Relaxed structures: AgSn4Sb5

One point defect at a time was put into AgSn4Sb5: Sn-on-Ag antisite; Ag-on-Sn antisite (site 1 of 2); Sb vacancy (next to 4 Ag and 2 Sn). The perfect cell has 50 atoms. Its lattice was held, and the atoms relaxed.

AgSn4Sb5 (I4/mmm), relaxed in PBEsol:
{"group": "I4/mmm", "cell": {"a": 4.253, "c": 29.958}, "sites": [["Ag", "2a", 0, 0, 0], ["Sb", "2b", 0, 0, 0.5], ["Sb", "4e", 0, 0, 0.093], ["Sb", "4e", 0, 0, 0.2988], ["Sn", "4e", 0, 0, 0.1945], ["Sn", "4e", 0, 0, 0.3989]]}

A neutral Sn-on-Ag antisite in AgSn4Sb5 (I4/mmm), 50-atom cell, relaxed in r2SCAN (doubtful: the cells may differ in a second way, such as a distortion that only some of them made, so their differences needn't come from the stated change):
{"group": "I4/m", "cell": {"a": 9.604, "c": 30.189}, "sites": [["Ag", "8h", 0.0874, 0.2821, 0.5], ["Sb", "2b", 0, 0, 0.5], ["Sb", "4e", 0, 0, 0.1], ["Sb", "4e", 0, 0, 0.3002], ["Sb", "8h", 0.0516, 0.3103, 0], ["Sb", "16i", 0.1004, 0.3006, 0.2001], ["Sb", "16i", 0.1005, 0.2983, 0.4047], ["Sn", "2a", 0, 0, 0], ["Sn", "4e", 0, 0, 0.1994], ["Sn", "4e", 0, 0, 0.3991], ["Sn", "16i", 0.1003, 0.301, 0.3034], ["Sn", "16i", 0.1008, 0.3, 0.0989]]}

A neutral Sn-on-Ag antisite in AgSn4Sb5 (I4/mmm), 50-atom cell, relaxed in PBEsol:
{"group": "I4/m", "cell": {"a": 9.509, "c": 29.958}, "sites": [["Ag", "8h", 0.1043, 0.2983, 0.5], ["Sb", "2b", 0, 0, 0.5], ["Sb", "4e", 0, 0, 0.1], ["Sb", "4e", 0, 0, 0.3014], ["Sb", "8h", 0.1048, 0.3097, 0], ["Sb", "16i", 0.1004, 0.3003, 0.2015], ["Sb", "16i", 0.1011, 0.3004, 0.4068], ["Sn", "2a", 0, 0, 0], ["Sn", "4e", 0, 0, 0.1994], ["Sn", "4e", 0, 0, 0.4003], ["Sn", "16i", 0.1, 0.3002, 0.1008], ["Sn", "16i", 0.1003, 0.3009, 0.3049]]}

A neutral Ag-on-Sn antisite (site 1 of 2) in AgSn4Sb5 (I4/mmm), 50-atom cell, relaxed in r2SCAN (doubtful: the cells may differ in a second way, such as a distortion that only some of them made, so their differences needn't come from the stated change):
{"group": "I4", "cell": {"a": 9.604, "c": 30.189}, "sites": [["Ag", "2a", 0, 0, 0.6007], ["Ag", "2a", 0, 0, 0.8018], ["Ag", "8c", 0.0781, 0.2862, 0.0999], ["Sb", "2a", 0, 0, 0.0993], ["Sb", "2a", 0, 0, 0.2996], ["Sb", "2a", 0, 0, 0.499], ["Sb", "2a", 0, 0, 0.7098], ["Sb", "2a", 0, 0, 0.8963], ["Sb", "8c", 0.0439, 0.2881, 0.6003], ["Sb", "8c", 0.0986, 0.3009, 0.1951], ["Sb", "8c", 0.1001, 0.2989, 0.0048], ["Sb", "8c", 0.1002, 0.292, 0.7995], ["Sb", "8c", 0.1004, 0.301, 0.3996], ["Sn", "2a", 0, 0, 0.1995], ["Sn", "2a", 0, 0, 0.401], ["Sn", "2a", 0, 0, 0.9964], ["Sn", "8c", 0.094, 0.3044, 0.2968], ["Sn", "8c", 0.1008, 0.2998, 0.9032], ["Sn", "8c", 0.1011, 0.2997, 0.5014], ["Sn", "8c", 0.1026, 0.297, 0.6985]]}

A neutral Ag-on-Sn antisite (site 1 of 2) in AgSn4Sb5 (I4/mmm), 50-atom cell, relaxed in PBEsol:
{"group": "I4", "cell": {"a": 9.509, "c": 29.958}, "sites": [["Ag", "2a", 0, 0, 0.602], ["Ag", "2a", 0, 0, 0.7954], ["Ag", "8c", 0.0989, 0.3002, 0.1003], ["Sb", "2a", 0, 0, 0.0984], ["Sb", "2a", 0, 0, 0.3012], ["Sb", "2a", 0, 0, 0.5075], ["Sb", "2a", 0, 0, 0.6964], ["Sb", "2a", 0, 0, 0.8939], ["Sb", "8c", 0.0989, 0.3012, 0.3984], ["Sb", "8c", 0.0991, 0.2822, 0.8011], ["Sb", "8c", 0.0994, 0.2968, 0.6003], ["Sb", "8c", 0.0997, 0.3013, 0.1934], ["Sb", "8c", 0.1003, 0.2986, 0.0071], ["Sn", "2a", 0, 0, 0.2006], ["Sn", "2a", 0, 0, 0.4052], ["Sn", "2a", 0, 0, 0.9954], ["Sn", "8c", 0.0907, 0.305, 0.2949], ["Sn", "8c", 0.099, 0.3006, 0.4989], ["Sn", "8c", 0.1005, 0.299, 0.905], ["Sn", "8c", 0.1011, 0.2992, 0.7015]]}

A neutral Sb vacancy (next to 4 Ag and 2 Sn) in AgSn4Sb5 (I4/mmm), 50-atom cell, relaxed in r2SCAN (doubtful: the cells may differ in a second way, such as a distortion that only some of them made, so their differences needn't come from the stated change):
{"group": "I4/m", "cell": {"a": 9.604, "c": 30.189}, "sites": [["Ag", "2b", 0, 0, 0.5], ["Ag", "8h", 0.0928, 0.3137, 0], ["Sb", "4e", 0, 0, 0.1999], ["Sb", "4e", 0, 0, 0.4054], ["Sb", "8h", 0.1341, 0.3001, 0.5], ["Sb", "16i", 0.0982, 0.2985, 0.093], ["Sb", "16i", 0.0995, 0.2994, 0.3], ["Sn", "4e", 0, 0, 0.1034], ["Sn", "4e", 0, 0, 0.3068], ["Sn", "16i", 0.0983, 0.2994, 0.4005], ["Sn", "16i", 0.0997, 0.2999, 0.1963]]}

A neutral Sb vacancy (next to 4 Ag and 2 Sn) in AgSn4Sb5 (I4/mmm), 50-atom cell, relaxed in PBEsol:
{"group": "I4/m", "cell": {"a": 9.509, "c": 29.958}, "sites": [["Ag", "2b", 0, 0, 0.5], ["Ag", "8h", 0.0805, 0.3562, 0], ["Sb", "4e", 0, 0, 0.1997], ["Sb", "4e", 0, 0, 0.4052], ["Sb", "8h", 0.1363, 0.2725, 0.5], ["Sb", "16i", 0.0966, 0.3007, 0.0909], ["Sb", "16i", 0.1006, 0.299, 0.2983], ["Sn", "4e", 0, 0, 0.1021], ["Sn", "4e", 0, 0, 0.3051], ["Sn", "16i", 0.0992, 0.301, 0.1938], ["Sn", "16i", 0.1009, 0.2988, 0.3989]]}
